Relaxed structures: PbO2

Films of PbO2 with (100) faces were cut to different thicknesses. Each has the bulk's composition, and bare surfaces. The in-plane lattice was held at the bulk's, and all atoms relaxed.

PbO2 (Pnma), relaxed in WC (SIESTA):
{"group": "Pnma", "cell": {"a": 8.203, "b": 3.545, "c": 5.688}, "sites": [["O", "4c", 0.1126, 0.75, 0.9029], ["O", "4c", 0.1296, 0.75, 0.3938], ["Pb", "4c", 0.1624, 0.25, 0.1573]]}

The (100) surface of PbO2 (Pnma), 4.1 Å film, relaxed in r2SCAN (our DFT code):
6
Lattice="3.5124 0 0 0 5.6327 0 0 0 15.2693" pbc="T T F"
O 0.878 0.505 6.569
O 0.878 3.52 6.569
Pb 2.634 4.829 7.09
Pb 0.878 2.013 8.179
O 2.634 0.704 8.7
O 2.634 3.322 8.7

The (100) surface of PbO2 (Pnma), 4.1 Å film, relaxed in PBEsol (our DFT code):
6
Lattice="3.5034 0 0 0 5.6416 0 0 0 15.2693" pbc="T T F"
O 0.876 0.507 6.556
O 0.876 3.525 6.556
Pb 2.628 4.837 7.098
Pb 0.876 2.016 8.171
O 2.628 0.704 8.713
O 2.628 3.328 8.713

The (100) surface of PbO2 (Pnma), 4.1 Å film, relaxed in WC (SIESTA):
6
Lattice="3.5446 0 0 0 5.6878 0 0 0 15.2693" pbc="T T F"
O 0.886 0.524 6.527
O 0.886 3.541 6.527
Pb 2.658 4.876 7.074
Pb 0.886 2.033 8.195
O 2.658 0.697 8.743
O 2.658 3.368 8.743

The (100) surface of PbO2 (Pnma), 8.1 Å film, relaxed in r2SCAN (our DFT code):
12
Lattice="3.5124 0 0 0 5.6327 0 0 0 19.3325" pbc="T T F"
O 0.878 0.347 6.569
O 0.878 3.329 6.672
Pb 2.634 4.743 7.059
Pb 0.878 1.909 8.326
O 2.634 0.678 8.636
O 2.634 3.398 8.787
O 0.878 2.235 10.545
O 0.878 4.955 10.696
Pb 2.634 3.723 11.006
Pb 0.878 0.89 12.274
O 2.634 2.303 12.66
O 2.634 5.285 12.764

The (100) surface of PbO2 (Pnma), 8.1 Å film, relaxed in PBEsol (our DFT code):
12
Lattice="3.5034 0 0 0 5.6416 0 0 0 19.3325" pbc="T T F"
O 0.876 0.4 6.553
O 0.876 3.379 6.65
Pb 2.628 4.782 7.06
Pb 0.876 1.932 8.312
O 2.628 0.679 8.656
O 2.628 3.399 8.778
O 0.876 2.243 10.554
O 0.876 4.962 10.677
Pb 2.628 3.71 11.02
Pb 0.876 0.86 12.272
O 2.628 2.263 12.682
O 2.628 5.242 12.779

The (100) surface of PbO2 (Pnma), 8.1 Å film, relaxed in WC (SIESTA):
12
Lattice="3.5446 0 0 0 5.6878 0 0 0 19.3325" pbc="T T F"
O 0.886 0.425 6.511
O 0.886 3.401 6.6
Pb 2.658 4.815 7.025
Pb 0.886 1.928 8.311
O 2.658 0.641 8.69
O 2.658 3.39 8.756
O 0.886 2.298 10.576
O 0.886 5.047 10.643
Pb 2.658 3.76 11.021
Pb 0.886 0.873 12.307
O 2.658 2.287 12.732
O 2.658 5.263 12.821

The (100) surface of PbO2 (Pnma), 12.2 Å film, relaxed in r2SCAN (our DFT code):
18
Lattice="3.5124 0 0 0 5.6327 0 0 0 23.3957" pbc="T T F"
O 0.878 0.399 6.576
O 0.878 3.379 6.686
Pb 2.634 4.797 7.064
Pb 0.878 1.962 8.346
O 2.634 0.733 8.644
O 2.634 3.459 8.797
O 0.878 2.289 10.565
O 0.878 5.022 10.77
Pb 2.634 3.715 11.014
Pb 0.878 0.899 12.382
O 2.634 2.205 12.626
O 2.634 5.105 12.83
O 0.878 0.642 14.598
O 0.878 3.549 14.752
Pb 2.634 4.778 15.05
Pb 0.878 1.981 16.331
O 2.634 0.562 16.709
O 2.634 3.215 16.819

The (100) surface of PbO2 (Pnma), 12.2 Å film, relaxed in PBEsol (our DFT code):
18
Lattice="3.5034 0 0 0 5.6416 0 0 0 23.3957" pbc="T T F"
O 0.876 0.435 6.552
O 0.876 3.412 6.655
Pb 2.628 4.82 7.056
Pb 0.876 1.969 8.323
O 2.628 0.718 8.653
O 2.628 3.446 8.779
O 0.876 2.278 10.562
O 0.876 5.017 10.752
Pb 2.628 3.699 11.016
Pb 0.876 0.878 12.38
O 2.628 2.196 12.644
O 2.628 5.099 12.833
O 0.876 0.625 14.617
O 0.876 3.539 14.743
Pb 2.628 4.789 15.073
Pb 0.876 1.999 16.34
O 2.628 0.591 16.741
O 2.628 3.256 16.844

The (100) surface of PbO2 (Pnma), 12.2 Å film, relaxed in WC (SIESTA):
18
Lattice="3.5446 0 0 0 5.6878 0 0 0 23.3957" pbc="T T F"
O 0.886 0.452 6.493
O 0.886 3.425 6.587
Pb 2.658 4.846 7
Pb 0.886 1.959 8.306
O 2.658 0.674 8.668
O 2.658 3.433 8.74
O 0.886 2.334 10.57
O 0.886 5.112 10.704
Pb 2.658 3.77 10.998
Pb 0.886 0.926 12.398
O 2.658 2.269 12.692
O 2.658 5.178 12.826
O 0.886 0.589 14.656
O 0.886 3.517 14.728
Pb 2.658 4.803 15.09
Pb 0.886 2.002 16.395
O 2.658 0.581 16.808
O 2.658 3.296 16.903

The (100) surface of PbO2 (Pnma), 16.3 Å film, relaxed in r2SCAN (our DFT code):
24
Lattice="3.5124 0 0 0 5.6327 0 0 0 27.4589" pbc="T T F"
O 0.878 0.364 6.586
O 0.878 3.344 6.696
Pb 2.634 4.761 7.073
Pb 0.878 1.925 8.356
O 2.634 0.696 8.652
O 2.634 3.421 8.806
O 0.878 2.25 10.578
O 0.878 4.983 10.784
Pb 2.634 3.671 11.025
Pb 0.878 0.854 12.4
O 2.634 2.153 12.635
O 2.634 5.047 12.841
O 0.878 0.586 14.618
O 0.878 3.48 14.824
Pb 2.634 4.779 15.059
Pb 0.878 1.962 16.434
O 2.634 0.65 16.675
O 2.634 3.382 16.881
O 0.878 2.212 18.653
O 0.878 4.937 18.806
Pb 2.634 3.707 19.103
Pb 0.878 0.871 20.386
O 2.634 2.289 20.763
O 2.634 5.269 20.873

The (100) surface of PbO2 (Pnma), 16.3 Å film, relaxed in PBEsol (our DFT code):
24
Lattice="3.5034 0 0 0 5.6416 0 0 0 27.4589" pbc="T T F"
O 0.876 0.401 6.552
O 0.876 3.378 6.654
Pb 2.628 4.787 7.055
Pb 0.876 1.935 8.323
O 2.628 0.685 8.652
O 2.628 3.413 8.777
O 0.876 2.245 10.562
O 0.876 4.985 10.757
Pb 2.628 3.663 11.014
Pb 0.876 0.843 12.39
O 2.628 2.157 12.642
O 2.628 5.052 12.835
O 0.876 0.589 14.624
O 0.876 3.484 14.817
Pb 2.628 4.799 15.069
Pb 0.876 1.979 16.445
O 2.628 0.656 16.702
O 2.628 3.396 16.897
O 0.876 2.228 18.682
O 0.876 4.957 18.807
Pb 2.628 3.706 19.136
Pb 0.876 0.855 20.404
O 2.628 2.264 20.805
O 2.628 5.24 20.907

The (100) surface of PbO2 (Pnma), 16.3 Å film, relaxed in WC (SIESTA):
24
Lattice="3.5446 0 0 0 5.6878 0 0 0 27.4589" pbc="T T F"
O 0.886 0.423 6.474
O 0.886 3.394 6.569
Pb 2.658 4.815 6.98
Pb 0.886 1.926 8.288
O 2.658 0.64 8.649
O 2.658 3.4 8.719
O 0.886 2.297 10.553
O 0.886 5.079 10.692
Pb 2.658 3.733 10.977
Pb 0.886 0.891 12.391
O 2.658 2.233 12.674
O 2.658 5.134 12.809
O 0.886 0.554 14.65
O 0.886 3.455 14.785
Pb 2.658 4.796 15.068
Pb 0.886 1.955 16.482
O 2.658 0.609 16.766
O 2.658 3.391 16.906
O 0.886 2.287 18.74
O 0.886 5.048 18.81
Pb 2.658 3.762 19.171
Pb 0.886 0.873 20.478
O 2.658 2.293 20.89
O 2.658 5.265 20.985
